Relaxed structures: Ti2N

Biaxial strain was applied to Ti2N in the (001) plane. Positive strain is tensile. The atoms and the rest of the lattice relaxed, so that the only stress is the imposed one.

Ti2N (P42/mnm), relaxed in LDA (VASP):
{"group": "P4_2/mnm", "cell": {"a": 4.87, "c": 2.985}, "sites": [["N", "2a", 0, 0, 0], ["Ti", "4f", 0.203, 0.797, 0.5]]}

Ti2N (P42/mnm), -0.8% biaxial strain in the (001) plane, relaxed in r2SCAN (VASP):
{"group": "P4_2/mnm", "cell": {"a": 4.903, "c": 3.04}, "sites": [["N", "2a", 0, 0, 0], ["Ti", "4f", 0.2034, 0.7966, 0.5]]}

Ti2N (P42/mnm), -0.8% biaxial strain in the (001) plane, relaxed in PBE (GPAW):
{"group": "P4_2/mnm", "cell": {"a": 4.918, "c": 3.049}, "sites": [["N", "2a", 0, 0, 0], ["Ti", "4f", 0.2034, 0.7966, 0.5]]}

Ti2N (P42/mnm), -0.8% biaxial strain in the (001) plane, relaxed in LDA (VASP):
{"group": "P4_2/mnm", "cell": {"a": 4.831, "c": 2.998}, "sites": [["N", "2a", 0, 0, 0], ["Ti", "4f", 0.2032, 0.7968, 0.5]]}

Ti2N (P42/mnm), -1.6% biaxial strain in the (001) plane, relaxed in r2SCAN (VASP):
{"group": "P4_2/mnm", "cell": {"a": 4.864, "c": 3.052}, "sites": [["N", "2a", 0, 0, 0], ["Ti", "4f", 0.2037, 0.7963, 0.5]]}

Ti2N (P42/mnm), -1.6% biaxial strain in the (001) plane, relaxed in PBE (GPAW):
{"group": "P4_2/mnm", "cell": {"a": 4.878, "c": 3.062}, "sites": [["N", "2a", 0, 0, 0], ["Ti", "4f", 0.2036, 0.7964, 0.5]]}

Ti2N (P42/mnm), -1.6% biaxial strain in the (001) plane, relaxed in LDA (VASP):
{"group": "P4_2/mnm", "cell": {"a": 4.792, "c": 3.012}, "sites": [["N", "2a", 0, 0, 0], ["Ti", "4f", 0.2033, 0.7967, 0.5]]}

Ti2N (P42/mnm), -2.4% biaxial strain in the (001) plane, relaxed in r2SCAN (VASP):
{"group": "P4_2/mnm", "cell": {"a": 4.824, "c": 3.066}, "sites": [["N", "2a", 0, 0, 0], ["Ti", "4f", 0.2038, 0.7962, 0.5]]}

Ti2N (P42/mnm), -2.4% biaxial strain in the (001) plane, relaxed in PBE (GPAW):
{"group": "P4_2/mnm", "cell": {"a": 4.839, "c": 3.077}, "sites": [["N", "2a", 0, 0, 0], ["Ti", "4f", 0.2037, 0.7963, 0.5]]}

Ti2N (P42/mnm), -2.4% biaxial strain in the (001) plane, relaxed in LDA (VASP):
{"group": "P4_2/mnm", "cell": {"a": 4.753, "c": 3.027}, "sites": [["N", "2a", 0, 0, 0], ["Ti", "4f", 0.2033, 0.7967, 0.5]]}

Ti2N (P42/mnm), -2.4% biaxial strain in the (001) plane, other dimensions held, relaxed in r2SCAN (VASP):
{"group": "P4_2/mnm", "cell": {"a": 4.824, "c": 3.028}, "sites": [["N", "2a", 0, 0, 0], ["Ti", "4f", 0.2039, 0.7961, 0.5]]}

Ti2N (P42/mnm), -2.4% biaxial strain in the (001) plane, other dimensions held, relaxed in PBE (GPAW):
{"group": "P4_2/mnm", "cell": {"a": 4.839, "c": 3.037}, "sites": [["N", "2a", 0, 0, 0], ["Ti", "4f", 0.2038, 0.7962, 0.5]]}

Ti2N (P42/mnm), -2.4% biaxial strain in the (001) plane, other dimensions held, relaxed in LDA (VASP):
{"group": "P4_2/mnm", "cell": {"a": 4.753, "c": 2.985}, "sites": [["N", "2a", 0, 0, 0], ["Ti", "4f", 0.2035, 0.7965, 0.5]]}
